Computed properties of CsTlMg2Cl6 (P-6m2)

This crystal was modelled from CsCuCl3 (P63mc) by replacing Cu by Mg, then replacing 50% of the Cs by Tl in an ordered pattern.

PBEsol: plane-wave DFT (GPAW), gave the structure
PBE0: hybrid DFT (VASP), at the PBEsol geometry
PET-OMAD-S: machine-learned potential, relaxed for itself
rSCAN: meta-GGA DFT (VASP), at the PBEsol geometry

Computing times, on virtual CPUs of a shared server
Method | k-points | One run
PBEsol (GPAW) | 4×4×4 | 5 min on 2 CPUs
rSCAN (VASP) | 4×4×4 | not given
PBE0 (VASP) | 2×2×2 | not given
PET-OMAD-S | n/a | under 1 s on 1 CPU
One run is the wall time to compute the 10-atom cell from scratch, at fixed geometry with those k-points, plus any analysis of its bands, orbitals and charges, which differs between methods.

Spin-orbit coupling is left out of the properties listed below, though the crystal holds Tl.

The crystal is hexagonal (P-6m2). Its primitive cell in extended XYZ format, in Å:
10
Lattice="7.0103 0 0 -3.5051 6.0711 0 0 0 6.1095" pbc="T T T"
Cl 0 1.964 1.656
Cl 1.694 0.978 4.71
Cl 5.317 0.978 4.71
Cl 3.505 4.115 4.71
Cl 1.804 5.089 1.656
Cl -1.804 5.089 1.656
Mg 0 0 3.18
Mg 0 0 0.132
Tl 0 4.047 4.71
Cs 3.505 2.024 1.656

Method | Band gap (eV) | Formation energy (eV/atom) | Volume per atom (Å³)
PBEsol | 4.33 | −1.789 | 26.00
PBE0 | 6.55 | n/a | n/a
PET-OMAD-S | n/a | −1.775 | 26.17
rSCAN | 5.03 | n/a | n/a

In PBEsol the gap is indirect; the valence edge is mainly Cl p; the conduction edge is mainly Tl p.

At 0 K, PET-OMAD-S finds a vibration that is very soft or unstable.